Relaxed structures: C18H4Cl4N4S4

In C18H4Cl4N4S4, every Cl atom was replaced by Br or I. Each began in the structure of C18H4Cl4N4S4, and the atoms and the lattice relaxed within its symmetry.

C18H4Cl4N4S4 (P-1), relaxed in r2SCAN+D3(BJ):
{"group": "P-1", "cell": {"a": 6.091, "b": 7.632, "c": 10.29, "alpha": 87.89, "beta": 78.81, "gamma": 77.99}, "sites": [["C", "2i", 0.0012, 0.0333, 0.0598], ["C", "2i", 0.1088, 0.6057, 0.2898], ["C", "2i", 0.1115, 0.7108, 0.5067], ["C", "2i", 0.1144, 0.8107, 0.7111], ["C", "2i", 0.1205, 0.1978, 0.4829], ["C", "2i", 0.1206, 0.0993, 0.2777], ["C", "2i", 0.1223, 0.3059, 0.6991], ["C", "2i", 0.2236, 0.6124, 0.3917], ["C", "2i", 0.2351, 0.208, 0.5873], ["Cl", "2i", 0.249, 0.4908, 0.1466], ["Cl", "2i", 0.2668, 0.3235, 0.8244], ["H", "2i", 0.3991, 0.5417, 0.3847], ["H", "2i", 0.4115, 0.1389, 0.5793], ["N", "2i", 0.2274, 0.7175, 0.6069], ["N", "2i", 0.2349, 0.1021, 0.3719], ["S", "2i", 0.2406, 0.8324, 0.846], ["S", "2i", 0.2476, 0.9896, 0.1283]]}

C18H4Cl4N4S4 (P-1), relaxed in rVV10:
{"group": "P-1", "cell": {"a": 6.047, "b": 7.629, "c": 10.306, "alpha": 87.53, "beta": 78.52, "gamma": 77.74}, "sites": [["C", "2i", 0.0013, 0.0342, 0.0596], ["C", "2i", 0.1122, 0.6043, 0.2865], ["C", "2i", 0.114, 0.7079, 0.5047], ["C", "2i", 0.1161, 0.8077, 0.7102], ["C", "2i", 0.1213, 0.1988, 0.4849], ["C", "2i", 0.1219, 0.1009, 0.2785], ["C", "2i", 0.1221, 0.3061, 0.7021], ["C", "2i", 0.2282, 0.609, 0.389], ["C", "2i", 0.2372, 0.2077, 0.5898], ["Cl", "2i", 0.2557, 0.4901, 0.1413], ["Cl", "2i", 0.2688, 0.3231, 0.8283], ["H", "2i", 0.4061, 0.5364, 0.3822], ["H", "2i", 0.4161, 0.1368, 0.5818], ["N", "2i", 0.2315, 0.7135, 0.6054], ["N", "2i", 0.238, 0.1023, 0.3732], ["S", "2i", 0.2449, 0.8284, 0.8458], ["S", "2i", 0.2528, 0.9906, 0.1279]]}

C18H4Br4N4S4 (P-1), relaxed in rVV10:
{"group": "P-1", "cell": {"a": 6.276, "b": 7.8, "c": 10.411, "alpha": 86.06, "beta": 77.59, "gamma": 76.63}, "sites": [["Br", "2i", 0.2593, 0.4898, 0.1426], ["Br", "2i", 0.2871, 0.3165, 0.8183], ["C", "2i", 0.0013, 0.0328, 0.0586], ["C", "2i", 0.1037, 0.6133, 0.3001], ["C", "2i", 0.1082, 0.716, 0.5132], ["C", "2i", 0.1126, 0.8149, 0.7138], ["C", "2i", 0.1198, 0.0958, 0.2727], ["C", "2i", 0.121, 0.1919, 0.4748], ["C", "2i", 0.1236, 0.2981, 0.687], ["C", "2i", 0.2179, 0.6175, 0.3994], ["C", "2i", 0.235, 0.2011, 0.5763], ["H", "2i", 0.3913, 0.5463, 0.3916], ["H", "2i", 0.4099, 0.1327, 0.5663], ["N", "2i", 0.2242, 0.7221, 0.6103], ["N", "2i", 0.2338, 0.0968, 0.3644], ["S", "2i", 0.2393, 0.8353, 0.8453], ["S", "2i", 0.247, 0.9907, 0.1227]]}

C18H4I4N4S4 (P-1), relaxed in rVV10:
{"group": "P-1", "cell": {"a": 6.686, "b": 8.155, "c": 10.481, "alpha": 83.29, "beta": 76.06, "gamma": 75.02}, "sites": [["C", "2i", 0.0015, 0.0297, 0.0577], ["C", "2i", 0.0917, 0.6225, 0.3196], ["C", "2i", 0.0981, 0.7271, 0.5252], ["C", "2i", 0.1048, 0.8253, 0.7189], ["C", "2i", 0.1162, 0.0867, 0.2664], ["C", "2i", 0.1194, 0.1819, 0.4621], ["C", "2i", 0.1245, 0.2899, 0.6671], ["C", "2i", 0.2003, 0.6281, 0.4155], ["C", "2i", 0.2287, 0.1932, 0.5593], ["H", "2i", 0.3651, 0.5589, 0.4081], ["H", "2i", 0.3956, 0.1272, 0.5472], ["I", "2i", 0.262, 0.4889, 0.1489], ["I", "2i", 0.3041, 0.3127, 0.8023], ["N", "2i", 0.21, 0.7342, 0.6178], ["N", "2i", 0.2253, 0.0874, 0.3549], ["S", "2i", 0.2271, 0.8433, 0.8456], ["S", "2i", 0.2358, 0.9849, 0.1183]]}
